Relaxed structures: ZnS

Biaxial strain was applied to ZnS in the (0001) plane. Positive strain is tensile. The atoms and the rest of the lattice relaxed, so that the only stress is the imposed one.

ZnS (R3m), +0.5% biaxial strain in the (0001) plane, relaxed in PBE (VASP):
{"group": "R3m", "cell": {"a": 3.869, "c": 56.477}, "sites": [["S", "3a", 0, 0, 0.1805], ["S", "3a", 0, 0, 0.4027], ["S", "3a", 0, 0, 0.5693], ["S", "3a", 0, 0, 0.6805], ["S", "3a", 0, 0, 0.7917], ["S", "3a", 0, 0, 0.9582], ["Zn", "3a", 0, 0, 0], ["Zn", "3a", 0, 0, 0.2223], ["Zn", "3a", 0, 0, 0.4445], ["Zn", "3a", 0, 0, 0.6111], ["Zn", "3a", 0, 0, 0.7223], ["Zn", "3a", 0, 0, 0.8335]]}

ZnS (R3m), +1% biaxial strain in the (0001) plane, relaxed in PBE (VASP):
{"group": "R3m", "cell": {"a": 3.888, "c": 56.317}, "sites": [["S", "3a", 0, 0, 0.0419], ["S", "3a", 0, 0, 0.2084], ["S", "3a", 0, 0, 0.3196], ["S", "3a", 0, 0, 0.4307], ["S", "3a", 0, 0, 0.5974], ["S", "3a", 0, 0, 0.8196], ["Zn", "3a", 0, 0, 0.1665], ["Zn", "3a", 0, 0, 0.2777], ["Zn", "3a", 0, 0, 0.3888], ["Zn", "3a", 0, 0, 0.5554], ["Zn", "3a", 0, 0, 0.7777], ["Zn", "3a", 0, 0, 0.9999]]}

ZnS (R3m), +1.5% biaxial strain in the (0001) plane, relaxed in PBE (VASP):
{"group": "R3m", "cell": {"a": 3.907, "c": 56.16}, "sites": [["S", "3a", 0, 0, 0.042], ["S", "3a", 0, 0, 0.2085], ["S", "3a", 0, 0, 0.3196], ["S", "3a", 0, 0, 0.4308], ["S", "3a", 0, 0, 0.5975], ["S", "3a", 0, 0, 0.8196], ["Zn", "3a", 0, 0, 0.1664], ["Zn", "3a", 0, 0, 0.2776], ["Zn", "3a", 0, 0, 0.3887], ["Zn", "3a", 0, 0, 0.5553], ["Zn", "3a", 0, 0, 0.7776], ["Zn", "3a", 0, 0, 0.9998]]}

ZnS (R3m), +1.5% biaxial strain in the (0001) plane, other dimensions held, relaxed in PBE (VASP):
{"group": "R3m", "cell": {"a": 3.907, "c": 56.652}, "sites": [["S", "3a", 0, 0, 0.0419], ["S", "3a", 0, 0, 0.2084], ["S", "3a", 0, 0, 0.3195], ["S", "3a", 0, 0, 0.4307], ["S", "3a", 0, 0, 0.5974], ["S", "3a", 0, 0, 0.8195], ["Zn", "3a", 0, 0, 0.1665], ["Zn", "3a", 0, 0, 0.2777], ["Zn", "3a", 0, 0, 0.3888], ["Zn", "3a", 0, 0, 0.5554], ["Zn", "3a", 0, 0, 0.7777], ["Zn", "3a", 0, 0, 0.9999]]}
